Relaxed structures: Ge11Si

In Ge11Si, one Ge atom in 44 (site 1 of 6) was replaced by Ga or As. All runs used one cell of 48 atoms, in which the atoms and the lattice relaxed.

Ge11Si (C2), relaxed in r2SCAN:
{"group": "C2", "cell": {"a": 12.645, "b": 5.648, "c": 7.985, "beta": 108.4}, "sites": [["Ge", "2b", 0, 0.6665, 0.5], ["Ge", "4c", 0.0003, 0.913, 0.7536], ["Ge", "4c", 0.1643, 0.4215, 0.0818], ["Ge", "4c", 0.1663, 0.1666, 0.3319], ["Ge", "4c", 0.1665, 0.4155, 0.5836], ["Ge", "4c", 0.1666, 0.1667, 0.8345], ["Si", "2a", 0, 0.667, 0]]}

Ge11Si (C2), relaxed in PBEsol:
{"group": "C2", "cell": {"a": 12.642, "b": 5.645, "c": 7.982, "beta": 108.39}, "sites": [["Ge", "2a", 0, 0.6664, 0], ["Ge", "4c", 0.0003, 0.9129, 0.2537], ["Ge", "4c", 0.1642, 0.4218, 0.5817], ["Ge", "4c", 0.1663, 0.1666, 0.8318], ["Ge", "4c", 0.1665, 0.4154, 0.0836], ["Ge", "4c", 0.1666, 0.1666, 0.3346], ["Si", "2b", 0, 0.667, 0.5]]}

Ge11Si (C2), relaxed in HSE06:
{"group": "C2", "cell": {"a": 12.661, "b": 5.663, "c": 8.009, "beta": 108.44}, "sites": [["Ge", "2b", 0, 0.6666, 0.5], ["Ge", "4c", 0.0003, 0.9129, 0.7537], ["Ge", "4c", 0.1642, 0.4215, 0.0818], ["Ge", "4c", 0.1662, 0.1666, 0.3318], ["Ge", "4c", 0.1665, 0.4155, 0.5836], ["Ge", "4c", 0.1666, 0.1667, 0.8346], ["Si", "2a", 0, 0.6669, 0]]}

Ga substituting for Ge (site 1 of 6) in Ge11Si (C2), 1 in 44, relaxed in r2SCAN:
48
Lattice="2.5192 5.6567 -7.5617 2.5189 -5.6565 -7.5615 -12.6442 -0.0002 -0.0164" pbc="T T T"
Ge 0.588 -0.452 -14.5
Ge -8.227 -0.49 -13.266
Ge -6.321 0.941 -12.638
Ge -4.446 -0.479 -11.964
Ge 1.885 2.347 -11.979
Ge -8.864 -1.907 -11.358
Ge -2.551 0.942 -11.368
Ge -6.952 -3.287 -10.719
Ge -0.657 -0.474 -10.708
Ge -6.97 2.347 -10.725
Ga -5.068 -1.894 -10.079
Ge 1.252 0.94 -10.074
Ge -5.07 3.766 -10.083
Ge -3.196 -3.306 -9.435
Ge -9.493 -0.488 -9.448
Ge -3.179 2.333 -9.434
Ge -1.282 -1.906 -8.819
Ge -7.593 0.941 -8.81
Ge -1.282 3.768 -8.818
Ge 0.655 -3.273 -8.183
Ge -5.665 -0.442 -8.21
Ge 0.646 2.381 -8.181
Si -3.786 -4.716 -7.578
Si -10.12 -1.885 -7.587
Si -3.819 0.946 -7.558
Si 2.512 3.772 -7.554
Ge -8.245 -3.262 -6.968
Ge -1.936 -0.443 -6.959
Ge -8.26 2.393 -6.948
Ge 0 -4.718 -6.314
Ge -6.321 -1.872 -6.329
Ge -0.009 0.939 -6.312
Ge -6.333 3.784 -6.316
Ge -4.422 -3.311 -5.716
Ge 1.893 -0.499 -5.707
Ge -4.436 2.348 -5.696
Ge -2.53 -1.887 -5.065
Ge -8.876 0.939 -5.056
Ge -2.543 3.769 -5.047
Ge -6.959 -0.466 -4.422
Ge -0.643 2.35 -4.415
Ge -11.383 -1.89 -3.797
Ge -5.059 0.941 -3.772
Ge -3.167 -0.485 -3.161
Ge -1.267 0.936 -2.513
Ge -12.023 -0.5 -1.874
Ge -10.126 0.94 -1.284
Ge -8.192 -0.433 -0.633

Ga substituting for Ge (site 1 of 6) in Ge11Si (C2), 1 in 44, relaxed in PBEsol:
48
Lattice="2.5173 5.6536 -7.5582 2.5173 -5.6534 -7.558 -12.6423 0.0001 -0.0186" pbc="T T T"
Ge 0.585 -0.45 -14.494
Ge -8.228 -0.489 -13.262
Ge -6.321 0.941 -12.636
Ge -4.448 -0.481 -11.958
Ge 1.883 2.345 -11.974
Ge -8.865 -1.906 -11.355
Ge -2.554 0.941 -11.365
Ge -6.95 -3.284 -10.716
Ge -0.66 -0.473 -10.702
Ge -6.97 2.345 -10.722
Ga -5.069 -1.892 -10.074
Ge 1.25 0.94 -10.069
Ge -5.071 3.763 -10.079
Ge -3.199 -3.303 -9.431
Ge -9.493 -0.487 -9.447
Ge -3.181 2.33 -9.43
Ge -1.283 -1.906 -8.814
Ge -7.593 0.94 -8.806
Ge -1.284 3.765 -8.814
Ge 0.656 -3.27 -8.179
Ge -5.664 -0.441 -8.209
Ge 0.645 2.381 -8.177
Si -3.787 -4.714 -7.576
Si -10.118 -1.884 -7.587
Si -3.821 0.947 -7.555
Si 2.509 3.77 -7.549
Ge -8.245 -3.258 -6.967
Ge -1.938 -0.44 -6.958
Ge -8.261 2.393 -6.946
Ge -0.001 -4.716 -6.312
Ge -6.32 -1.87 -6.328
Ge -0.01 0.938 -6.311
Ge -6.333 3.783 -6.316
Ge -4.422 -3.31 -5.716
Ge 1.891 -0.499 -5.706
Ge -4.438 2.347 -5.695
Ge -2.529 -1.886 -5.066
Ge -8.876 0.938 -5.056
Ge -2.544 3.767 -5.045
Ge -6.959 -0.466 -4.422
Ge -0.644 2.348 -4.414
Ge -11.382 -1.889 -3.798
Ge -5.059 0.941 -3.771
Ge -3.167 -0.486 -3.161
Ge -1.268 0.935 -2.511
Ge -12.022 -0.5 -1.874
Ge -10.125 0.939 -1.285
Ge -8.19 -0.431 -0.634

Ga substituting for Ge (site 1 of 6) in Ge11Si (C2), 1 in 44, relaxed in HSE06:
48
Lattice="2.5337 5.6641 -7.6021 2.5334 -5.6641 -7.6022 -12.6615 -0.0003 0.0021" pbc="T T T"
Ge 0.609 -0.453 -14.572
Ge -8.217 -0.491 -13.319
Ge -6.31 0.947 -12.69
Ge -4.433 -0.486 -12.022
Ge 1.907 2.35 -12.039
Ge -8.86 -1.906 -11.401
Ge -2.539 0.947 -11.419
Ge -6.951 -3.301 -10.764
Ge -0.644 -0.475 -10.761
Ge -6.961 2.345 -10.766
Ga -5.061 -1.891 -10.123
Ge 1.269 0.941 -10.124
Ge -5.061 3.777 -10.124
Ge -3.183 -3.317 -9.474
Ge -9.49 -0.49 -9.478
Ge -3.173 2.331 -9.475
Ge -1.271 -1.906 -8.859
Ge -1.273 3.774 -8.859
Ge -7.59 0.946 -8.841
Ge 0.67 -3.277 -8.224
Ge -5.66 -0.448 -8.238
Ge 0.658 2.384 -8.222
Si -3.782 -4.72 -7.608
Si -10.121 -1.888 -7.609
Si -3.814 0.951 -7.59
Si 2.527 3.777 -7.594
Ge -8.246 -3.269 -6.988
Ge -1.931 -0.443 -6.99
Ge -8.259 2.394 -6.969
Ge 0.008 -4.724 -6.346
Ge -6.321 -1.867 -6.347
Ge 0.001 0.94 -6.343
Ge -6.331 3.797 -6.342
Ge -4.422 -3.319 -5.738
Ge 1.905 -0.501 -5.738
Ge -4.436 2.347 -5.719
Ge -2.527 -1.889 -5.087
Ge -8.879 0.943 -5.069
Ge -2.541 3.775 -5.069
Ge -6.962 -0.473 -4.431
Ge -0.638 2.353 -4.436
Ge -11.391 -1.891 -3.798
Ge -5.061 0.946 -3.785
Ge -3.167 -0.487 -3.172
Ge -1.264 0.937 -2.523
Ge -12.035 -0.502 -1.864
Ge -10.137 0.945 -1.272
Ge -8.201 -0.439 -0.626

As substituting for Ge (site 1 of 6) in Ge11Si (C2), 1 in 44, relaxed in r2SCAN:
48
Lattice="2.5346 5.6671 -7.6014 2.5357 -5.6687 -7.6022 -12.6967 0.0013 -0.0069" pbc="T T T"
Ge 0.602 -0.439 -14.592
Ge 4.436 -0.496 -13.342
Ge -6.378 0.944 -12.681
Ge -4.435 -0.454 -12.077
Ge 1.9 2.355 -12.037
Ge 3.794 -1.872 -11.406
Ge -2.532 0.944 -11.388
Ge -0.633 -0.483 -10.775
Ge -6.996 2.364 -10.774
As -5.084 -1.893 -10.129
Ge 1.265 0.948 -10.125
Ge -5.084 3.775 -10.128
Ge -3.147 -3.352 -9.468
Ge 3.153 -0.496 -9.469
Ge -3.181 2.349 -9.476
Ge -1.27 -1.871 -8.858
Ge -7.64 0.946 -8.881
Ge -1.274 3.781 -8.86
Ge -7.626 -4.73 -8.848
Ge 0.655 -3.281 -8.224
Ge -5.704 -0.422 -8.193
Ge 0.658 2.39 -8.226
Si -3.825 -4.726 -7.593
Si 2.529 -1.887 -7.595
Si -3.792 0.945 -7.612
Si 2.535 3.78 -7.609
Ge -8.292 -3.282 -6.982
Ge -1.93 -0.446 -6.972
Ge -8.287 2.388 -6.994
Ge -6.346 3.757 -6.354
Ge -0.004 -4.718 -6.345
Ge -6.351 -1.911 -6.343
Ge 0.005 0.949 -6.346
Ge -4.439 -3.33 -5.725
Ge 1.904 -0.491 -5.724
Ge -4.433 2.335 -5.739
Ge -2.543 -1.889 -5.073
Ge -8.88 0.939 -5.099
Ge -2.536 3.779 -5.09
Ge -6.982 -0.482 -4.442
Ge -0.63 2.352 -4.437
Ge 1.263 -1.888 -3.801
Ge -5.08 0.937 -3.821
Ge -3.175 -0.474 -3.161
Ge -9.566 2.33 -3.185
Ge -1.27 0.95 -2.523
Ge 0.625 -0.489 -1.879
Ge -8.227 -0.447 -0.624

As substituting for Ge (site 1 of 6) in Ge11Si (C2), 1 in 44, relaxed in PBEsol:
48
Lattice="2.5334 5.6639 -7.5993 2.5346 -5.6655 -7.6001 -12.695 0.0014 -0.0083" pbc="T T T"
Ge 0.6 -0.436 -14.59
Ge 4.434 -0.497 -13.341
Ge -6.38 0.942 -12.678
Ge -4.436 -0.456 -12.073
Ge 1.898 2.353 -12.033
Ge 3.793 -1.87 -11.403
Ge -2.532 0.942 -11.383
Ge -0.633 -0.485 -10.774
Ge -6.997 2.363 -10.773
As -5.085 -1.892 -10.126
Ge 1.263 0.947 -10.122
Ge -5.084 3.772 -10.125
Ge -3.149 -3.35 -9.466
Ge 3.151 -0.497 -9.464
Ge -3.182 2.348 -9.473
Ge -1.272 -1.869 -8.855
Ge -7.64 0.944 -8.881
Ge -1.275 3.779 -8.857
Ge -7.626 -4.726 -8.845
Ge 0.653 -3.277 -8.221
Ge -5.703 -0.422 -8.193
Ge 0.658 2.39 -8.224
Si -3.827 -4.722 -7.592
Si 2.527 -1.886 -7.591
Si -3.791 0.943 -7.612
Si 2.535 3.778 -7.609
Ge -8.294 -3.28 -6.98
Ge -1.93 -0.445 -6.969
Ge -8.287 2.387 -6.995
Ge -6.345 3.753 -6.353
Ge -0.004 -4.715 -6.344
Ge -6.351 -1.912 -6.343
Ge 0.006 0.948 -6.345
Ge -4.44 -3.33 -5.724
Ge 1.904 -0.49 -5.722
Ge -4.431 2.332 -5.741
Ge -2.545 -1.888 -5.071
Ge -8.878 0.939 -5.099
Ge -2.535 3.777 -5.092
Ge -6.981 -0.482 -4.443
Ge -0.629 2.35 -4.437
Ge 1.262 -1.887 -3.8
Ge -5.08 0.937 -3.821
Ge -3.176 -0.472 -3.159
Ge -9.564 2.33 -3.184
Ge -1.27 0.951 -2.522
Ge 0.625 -0.487 -1.879
Ge -8.225 -0.446 -0.623

As substituting for Ge (site 1 of 6) in Ge11Si (C2), 1 in 44, relaxed in HSE06:
48
Lattice="2.539 5.6761 -7.6122 2.5355 -5.677 -7.614 -12.688 -0.0039 -0.0006" pbc="T T T"
Ge 0.609 -0.441 -14.609
Ge 4.441 -0.497 -13.361
Ge -6.364 0.943 -12.697
Ge -4.426 -0.459 -12.091
Ge 1.907 2.359 -12.054
Ge 3.796 -1.877 -11.424
Ge -2.527 0.944 -11.405
Ge -0.629 -0.484 -10.788
Ge -6.984 2.362 -10.785
As -5.075 -1.897 -10.139
Ge 1.27 0.95 -10.138
Ge -5.074 3.777 -10.138
Ge -3.14 -3.36 -9.478
Ge 3.158 -0.497 -9.484
Ge -3.174 2.349 -9.486
Ge -7.618 -4.739 -8.858
Ge -1.265 -1.877 -8.869
Ge -7.628 0.943 -8.887
Ge -1.269 3.787 -8.87
Ge 0.659 -3.287 -8.236
Ge -5.694 -0.423 -8.198
Ge 0.662 2.394 -8.235
Si -3.819 -4.736 -7.604
Si 2.529 -1.89 -7.611
Si -3.79 0.947 -7.618
Si 2.536 3.786 -7.618
Ge -8.284 -3.287 -6.99
Ge -1.927 -0.448 -6.981
Ge -8.279 2.388 -6.998
Ge -0.002 -4.727 -6.355
Ge 0.007 0.949 -6.354
Ge -6.338 3.761 -6.36
Ge -6.343 -1.915 -6.349
Ge -4.433 -3.338 -5.733
Ge 1.905 -0.494 -5.735
Ge -4.426 2.339 -5.742
Ge -2.539 -1.894 -5.081
Ge -8.873 0.934 -5.101
Ge -2.53 3.784 -5.091
Ge -6.974 -0.488 -4.444
Ge -0.626 2.354 -4.441
Ge 1.263 -1.89 -3.808
Ge -5.076 0.938 -3.823
Ge -3.174 -0.477 -3.166
Ge -9.555 2.33 -3.185
Ge -1.267 0.948 -2.525
Ge 0.627 -0.492 -1.879
Ge -8.22 -0.452 -0.621
